Relaxed structures: PdGe

Films of PdGe with (001) faces were cut to different thicknesses. Each has the bulk's composition, and bare surfaces. The in-plane lattice was held at the bulk's, and all atoms relaxed.

The (001) surface of PdGe (Pnma), 6.2 Å film, relaxed in PBEsol:
8
Lattice="5.7079 0 0 0 3.5785 0 0 0 18.2077" pbc="T T F"
Ge 4.652 2.684 6.61
Pd 3.002 0.895 7.354
Pd 0.022 0.895 7.953
Ge 1.734 2.684 8.472
Ge 3.974 0.895 9.736
Pd 5.686 2.684 10.255
Pd 2.706 2.684 10.854
Ge 1.056 0.895 11.598

The (001) surface of PdGe (Pnma), 9.3 Å film, relaxed in PBEsol:
12
Lattice="5.7079 0 0 0 3.5785 0 0 0 21.3102" pbc="T T F"
Ge 4.619 2.684 6.551
Pd 2.961 0.895 7.318
Pd 0.009 0.895 7.915
Ge 1.743 2.684 8.52
Ge 3.943 0.895 9.636
Pd 5.684 2.684 10.3
Pd 2.83 2.684 11.01
Ge 1.089 0.895 11.674
Ge 4.597 2.684 12.791
Pd 2.863 0.895 13.395
Pd 0.107 0.895 13.992
Ge 1.765 2.684 14.759

The (001) surface of PdGe (Pnma), 12.4 Å film, relaxed in PBEsol:
16
Lattice="5.7079 0 0 0 3.5785 0 0 0 24.4127" pbc="T T F"
Ge 4.639 2.684 6.584
Pd 2.969 0.895 7.299
Pd 0.026 0.895 7.941
Ge 1.772 2.684 8.531
Ge 3.937 0.895 9.638
Pd 5.696 2.684 10.292
Pd 2.821 2.684 11.019
Ge 1.064 0.895 11.705
Ge 4.644 2.684 12.708
Pd 2.887 0.895 13.394
Pd 0.012 0.895 14.121
Ge 1.771 2.684 14.775
Ge 3.936 0.895 15.881
Pd 5.682 2.684 16.472
Pd 2.739 2.684 17.114
Ge 1.069 0.895 17.829
